Relaxed structures: MgS

In MgS, a fraction x of the Mg atoms was replaced by Ba. Every composition used one cell of 8 atoms with 4 of these sites, and the atoms and the lattice relaxed.

BaMg3S4 (Pm-3m), unstable to distortion according to a learned potential, relaxed in PBEsol (VASP):
{"group": "Pm-3m", "cell": {"a": 5.621}, "sites": [["Ba", "1a", 0, 0, 0], ["Mg", "3c", 0, 0.5, 0.5], ["S", "1b", 0.5, 0.5, 0.5], ["S", "3d", 0, 0, 0.5]]}

BaMg3S4 (Pm-3m), unstable to distortion according to a learned potential, relaxed in PBE (Quantum ESPRESSO):
{"group": "Pm-3m", "cell": {"a": 5.696}, "sites": [["Ba", "1a", 0, 0, 0], ["Mg", "3c", 0, 0.5, 0.5], ["S", "1b", 0.5, 0.5, 0.5], ["S", "3d", 0, 0, 0.5]]}

BaMgS2 (P4/mmm), relaxed in PBEsol (VASP):
{"group": "P4/mmm", "cell": {"a": 4.197, "c": 5.905}, "sites": [["Ba", "1a", 0, 0, 0], ["Mg", "1d", 0.5, 0.5, 0.5], ["S", "1b", 0, 0, 0.5], ["S", "1c", 0.5, 0.5, 0]]}

BaMgS2 (P4/mmm), relaxed in PBE (Quantum ESPRESSO):
{"group": "P4/mmm", "cell": {"a": 4.259, "c": 5.993}, "sites": [["Ba", "1a", 0, 0, 0], ["Mg", "1d", 0.5, 0.5, 0.5], ["S", "1b", 0, 0, 0.5], ["S", "1c", 0.5, 0.5, 0]]}

Ba3MgS4 (Pm-3m), unstable to distortion according to a learned potential, relaxed in PBE (Quantum ESPRESSO):
{"group": "Pm-3m", "cell": {"a": 6.251}, "sites": [["Ba", "3d", 0, 0, 0.5], ["Mg", "1b", 0.5, 0.5, 0.5], ["S", "1a", 0, 0, 0], ["S", "3c", 0, 0.5, 0.5]]}
